Relaxed structures: CdCO3

In CdCO3, every O atom was replaced by S or Se. Each began in the structure of CdCO3, and the atoms and the lattice relaxed within its symmetry.

CdCO3 (R-3c), relaxed in r2SCAN (VASP):
{"group": "R-3c", "cell": {"a": 4.964, "c": 16.283}, "sites": [["C", "6a", 0, 0, 0.25], ["Cd", "6b", 0, 0, 0], ["O", "18e", 0, 0.2601, 0.75]]}

CdCS3 (R-3c), unstable to distortion according to a learned potential, relaxed in r2SCAN (VASP):
{"group": "R-3c", "cell": {"a": 6.027, "c": 19.273}, "sites": [["C", "6a", 0, 0, 0.25], ["Cd", "6b", 0, 0, 0], ["S", "18e", 0, 0.2827, 0.25]]}

CdCSe3 (R-3c), unstable to distortion according to a learned potential, relaxed in r2SCAN (VASP):
{"group": "R-3c", "cell": {"a": 6.359, "c": 20.22}, "sites": [["C", "6a", 0, 0, 0.25], ["Cd", "6b", 0, 0, 0], ["Se", "18e", 0, 0.2912, 0.75]]}
